Crystal record: La2Y2PTeSe2 (P2/m)

This crystal was derived from La4PTeSe2 (P2/m) by making a 2 + 2 superlattice of La and Y (001) planes (on the ordered crystal's own axes).

Method
The geometry is from r2SCAN (VASP, 450 eV cutoff) under symmetry constraints. Values from PBEsol (Quantum ESPRESSO) and the machine-learned potential MACE-MPA-0 follow a separate relaxation.

Computing times, on virtual CPUs of a shared Intel Xeon server
Method | k-points | One run
r2SCAN (VASP) | 8×5×3 | not given
PBEsol (Quantum ESPRESSO) | 8×5×3 | 6 min on 16 CPUs
MACE-MPA-0 | n/a | under 1 s on 1 CPU
One run is the wall time to compute the 16-atom cell from scratch, at fixed geometry with those k-points, plus any analysis of its bands, orbitals and charges, which differs between methods.

The formation energy's elemental references include orthorhombic P. The density of states is a broadened average over interpolated bands, and can be 20% or more from the value at the Fermi level itself.

Structure
data_La2Y2PTeSe2
_symmetry_space_group_name_H-M 'P2/m'
_symmetry_Int_Tables_number 10
_cell_length_a 7.296
_cell_length_b 4.22
_cell_length_c 14.409
_cell_angle_alpha 90
_cell_angle_beta 99.55
_cell_angle_gamma 90
loop_
_atom_site_label
_atom_site_fract_x
_atom_site_fract_y
_atom_site_fract_z
P1 0 0 0
P2 0.5 0 0.5
Se1 0.5 0.5 0
Se2 0 0.5 0.5
Se3 0.2431 0 0.7325
Te1 0.2542 0.5 0.2642
Y1 0.1369 0 0.3949
La1 0.3708 0 0.1177
La2 0.8735 0.5 0.1188
Y2 0.3723 0.5 0.6066

Properties
Method | Formation energy (eV/atom) | Volume per atom (Å³) | Bulk modulus (GPa) | Density of states within 0.4 eV of E_F (states/eV per atom)
r2SCAN | −1.984 | 27.34 | n/a | 0.43
PBEsol | −1.771 | 26.23 | n/a | 0.43
MACE-MPA-0 | −1.745 | 27.35 | 67 | n/a

It has no band gap in r2SCAN, and the states at the Fermi level are mainly Y d and La d.

Stability
At 0 K, MACE-MPA-0 finds no imaginary vibration in a supercell of 32 atoms.